Crystal record: Sc2HfPd3Ge3 (Amm2)

The starting structure is a calculated one from the Open Quantum Materials Database.

Method
We optimised the atoms and lattice with plane-wave r2SCAN in our DFT code, keeping the symmetry. We then ran the hybrid HSE06 (our DFT code) on the result. For comparison we relaxed it with PBEsol (our DFT code) and the machine-learned potential PET-OMat-S.

Computing times, on virtual CPUs of a shared AMD EPYC server
Method | k-points | One run
r2SCAN (our DFT code) | 9×6×6 | 2 min on 1 CPU
r2SCAN (GPAW) | 9×6×6 | not given
PBEsol (our DFT code) | 9×6×6 | 64 s on 1 CPU
r2SCAN+D3(BJ) (our DFT code) | 9×6×6 | 72 s on 1 CPU
HSE06 (our DFT code) | 9×6×6 | 85 s on 8 CPUs
HSEsol (our DFT code) | 9×6×6 | 87 s on 8 CPUs
PET-OMat-S | n/a | under 1 s on 1 CPU
One run is the wall time to compute the 9-atom cell from scratch, at fixed geometry with those k-points, plus any analysis of its bands, orbitals and charges, which differs between methods.

HSE06 tends to make a metal's bands too wide and its moments too large, so a GGA is often nearer to measurement. The density of states is a broadened average over interpolated bands, and can be 20% or more from the value at the Fermi level itself.

Structure
{"space_group": "Amm2 (No. 38)", "abc_angstrom": [3.867, 11.698, 6.772], "angles": [90, 90, 90], "sites": [["Sc", "4d", 0, 0.291, 0.4994], ["Ge", "2a", 0, 0, 0.7819], ["Ge", "4e", 0.5, 0.1639, 0.2926], ["Pd", "2b", 0.5, 0, 0.0371], ["Pd", "4e", 0.5, 0.3703, 0.1666], ["Hf", "2a", 0, 0, 0.3707]]}

Stability
At 0 K, PBEsol finds no imaginary vibration at the zone centre.

Properties
Formation energy (eV/atom): r2SCAN gives −0.936, PBEsol gives −0.950, PET-OMat-S gives −0.883
Volume per atom (Å³): r2SCAN gives 17.02, PBEsol gives 16.64, PET-OMat-S gives 17.35
Bulk modulus (GPa): PBEsol gives 146, PET-OMat-S gives 126
Density of states at E_F (states/eV per atom): r2SCAN gives 0.56, HSE06 gives 0.42, PBEsol gives 0.63
Shear modulus (GPa): PBEsol gives 56, PET-OMat-S gives 52
Debye temperature from elasticity (K): PBEsol gives 328, PET-OMat-S gives 318
Highest phonon at Γ (cm⁻¹): PBEsol gives 259, PET-OMat-S gives 237

It has no band gap in r2SCAN. It has none in HSE06 or HSEsol either.